Relaxed structures: LiAlSe2

The Al and Li atoms of LiAlSe2 were arranged in different patterns on the sites that they share. All patterns used one cell of 16 atoms with 8 of these sites, and the atoms and the lattice relaxed.

LiAlSe2 (Aem2), relaxed in PBEsol (VASP) (doubtful: the result may have an error that comes from the set-up or the analysis):
{"group": "Aem2", "cell": {"a": 8.312, "b": 8.037, "c": 11.034}, "sites": [["Al", "4a", 0, 0, 0.4893], ["Al", "4c", 0.2482, 0.25, 0.2502], ["Li", "4b", 0.5, 0, 0.008], ["Li", "4c", 0.2697, 0.25, 0.7458], ["Se", "4c", 0.0007, 0.25, 0.1216], ["Se", "4c", 0.4765, 0.25, 0.1328], ["Se", "8d", 0.2408, 0.0063, 0.3762]]}

LiAlSe2 (Aem2), relaxed in r2SCAN (VASP):
{"group": "Aem2", "cell": {"a": 8.327, "b": 8.064, "c": 11.077}, "sites": [["Al", "4a", 0, 0, 0.4889], ["Al", "4c", 0.2489, 0.25, 0.2499], ["Li", "4b", 0.5, 0, 0.0087], ["Li", "4c", 0.269, 0.25, 0.7471], ["Se", "4c", 0.0033, 0.25, 0.1197], ["Se", "4c", 0.4765, 0.25, 0.1341], ["Se", "8d", 0.239, 0.0082, 0.3758]]}

LiAlSe2 (Aem2), relaxed in LDA (GPAW):
{"group": "Aem2", "cell": {"a": 8.189, "b": 7.954, "c": 10.934}, "sites": [["Al", "4a", 0, 0, 0.4898], ["Al", "4c", 0.2505, 0.25, 0.2503], ["Li", "4b", 0.5, 0, 0.0076], ["Li", "4c", 0.2672, 0.25, 0.7461], ["Se", "4c", 0.0009, 0.25, 0.1222], ["Se", "4c", 0.4798, 0.25, 0.1318], ["Se", "8d", 0.2424, 0.0054, 0.3761]]}

LiAlSe2 (Aem2), relaxed in SCAN (VASP):
{"group": "Aem2", "cell": {"a": 8.319, "b": 8.052, "c": 11.067}, "sites": [["Al", "4a", 0, 0, 0.4887], ["Al", "4c", 0.2487, 0.25, 0.2505], ["Li", "4b", 0.5, 0, 0.0086], ["Li", "4c", 0.2692, 0.25, 0.7465], ["Se", "4c", 0.0035, 0.25, 0.1195], ["Se", "4c", 0.4761, 0.25, 0.1343], ["Se", "8d", 0.2392, 0.008, 0.3759]]}
